Relaxed structures: MnFeGe4

Films of MnFeGe4 with (100) faces were cut to different thicknesses. Each has the bulk's composition, and bare surfaces. The in-plane lattice was held at the bulk's, and all atoms relaxed.

MnFeGe4 (I422), spin-polarized, relaxed in PBEsol (VASP):
{"group": "I422", "cell": {"a": 5.839, "c": 4.894}, "sites": [["Fe", "2b", 0, 0, 0.5], ["Ge", "8j", 0.1565, 0.3435, 0.75], ["Mn", "2a", 0, 0, 0]]}

The (100) surface of MnFeGe4 (I422), 5.8 Å film, spin-polarized, relaxed in PBEsol (VASP):
12
Lattice="5.8389 0 0 0 4.8943 0 0 0 17.7489" pbc="T T F"
Ge 1.448 1.174 6.735
Ge 4.391 3.72 6.735
Ge 4.8 1.297 7.525
Ge 1.039 3.597 7.525
Fe 2.919 0 8.289
Mn 2.919 2.447 8.459
Mn 0 0 9.29
Fe 0 2.447 9.46
Ge 1.88 1.15 10.224
Ge 3.959 3.744 10.224
Ge 4.367 1.273 11.014
Ge 1.472 3.621 11.014

The (100) surface of MnFeGe4 (I422), 8.8 Å film, spin-polarized, relaxed in PBEsol (VASP):
18
Lattice="5.8389 0 0 0 4.8943 0 0 0 20.672" pbc="T T F"
Ge 1.127 0.942 6.509
Ge 4.712 3.953 6.509
Mn 2.919 2.447 7.39
Fe 2.919 0 7.698
Ge 4.931 1.27 8.223
Ge 0.907 3.625 8.223
Ge 1.952 1.271 9.446
Ge 3.887 3.624 9.446
Mn 0 0 10.336
Fe 0 2.447 10.336
Ge 3.887 1.271 11.226
Ge 1.952 3.624 11.226
Ge 0.907 1.27 12.449
Ge 4.931 3.625 12.449
Fe 2.919 0 12.974
Mn 2.919 2.447 13.282
Ge 4.712 0.942 14.163
Ge 1.127 3.953 14.163

The (100) surface of MnFeGe4 (I422), 11.7 Å film, spin-polarized, relaxed in PBEsol (VASP):
24
Lattice="5.8389 0 0 0 4.8943 0 0 0 23.595" pbc="T T F"
Ge 1.096 0.857 6.426
Ge 4.743 4.038 6.426
Mn 2.919 2.447 7.345
Fe 2.919 0 7.62
Ge 4.927 1.233 8.234
Ge 0.912 3.661 8.234
Ge 1.971 1.203 9.43
Ge 3.868 3.691 9.43
Fe 0 2.447 10.258
Mn 0 0 10.37
Ge 3.842 1.238 11.247
Ge 1.997 3.657 11.247
Ge 0.922 1.21 12.348
Ge 4.917 3.685 12.348
Mn 2.919 2.447 13.225
Fe 2.919 0 13.337
Ge 4.89 1.244 14.165
Ge 0.949 3.651 14.165
Ge 2.008 1.214 15.361
Ge 3.831 3.68 15.361
Fe 0 2.447 15.975
Mn 0 0 16.25
Ge 4.016 1.59 17.169
Ge 1.823 3.304 17.169
